Relaxed structures: NiFe

In NiFe, every Ni atom was replaced by Co, Pd or Pt. Each began in the structure of NiFe, and the atoms and the lattice relaxed within its symmetry.

PdFe (P4/mmm), held on the lattice of NiFe, spin-polarized, relaxed in PBE (VASP):
{"group": "P4/mmm", "cell": {"a": 2.51, "c": 3.582}, "sites": [["Fe", "1a", 0, 0, 0], ["Pd", "1d", 0.5, 0.5, 0.5]]}
